Orthorhombic BaSrCuO3 from first principles

The starting structure is that of Sr2CuO3 (Immm), with 1/2 of the Sr replaced by Ba in one ordered arrangement.

The DFT code relaxed the cell in PBE, with the DFT code's soft PAW datasets, plane waves to 420 eV, Gaussian smearing of 0.1 eV. That geometry also served for the hybrid HSE06. A copy was also relaxed with the machine-learned potential SevenNet-l3i5.

Computing times, on virtual CPUs of a shared Intel Xeon (Granite Rapids) server
Method | k-points | One run
PBE | 8×8×3 | 72 s on 6 CPUs
r2SCAN | 8×8×3 | 2 min on 4 CPUs
HSE06 | 5×4×1 | 5.7 min on 4 CPUs
SevenNet-l3i5 | n/a | 1.1 s on 1 CPU
One run is the wall time to compute the 12-atom cell from scratch, at fixed geometry with those k-points, plus any analysis of its bands, orbitals and charges, which differs between methods.

The density of states is a broadened average over interpolated bands, and can be 20% or more from the value at the Fermi level itself. PBE often misses the gap of magnetic compounds like this one. The spins were started parallel, and another order may lie lower.

Formation energy (eV/atom): PBE gives −2.004, SevenNet-l3i5 gives −2.010
Spin moment per atom (μB): PBE gives 0.04, HSE06 gives 0.17
Volume per atom (Å³): PBE gives 16.20, SevenNet-l3i5 gives 16.31
Bulk modulus (GPa): SevenNet-l3i5 gives 87
Density of states within 0.4 eV of E_F (states/eV per atom): PBE gives 0.13

It has no band gap in PBE, and the states at the Fermi level are mainly Cu d and O p. With 11×10×4 k-points in place of 8×8×3, PBE gives a spin moment per atom of 0.00 μB.

At 0 K, SevenNet-l3i5 finds no imaginary vibration in a supercell of 48 atoms.

The crystal is orthorhombic (Pmmn). Its primitive cell in extended XYZ format, in Å:
12
Lattice="3.6858 0 0 0 4.0825 0 0 0 12.9194" pbc="T T T"
O 1.843 2.041 3.083
O 0 2.041 7.851
O 1.843 0 5.068
O 0 0 9.836
O 1.843 0 1.18
O 0 2.041 11.739
Cu 1.843 0 3.112
Cu 0 2.041 9.807
Sr 1.843 0 11.632
Sr 0 2.041 1.287
Ba 0 2.041 5.052
Ba 1.843 0 7.867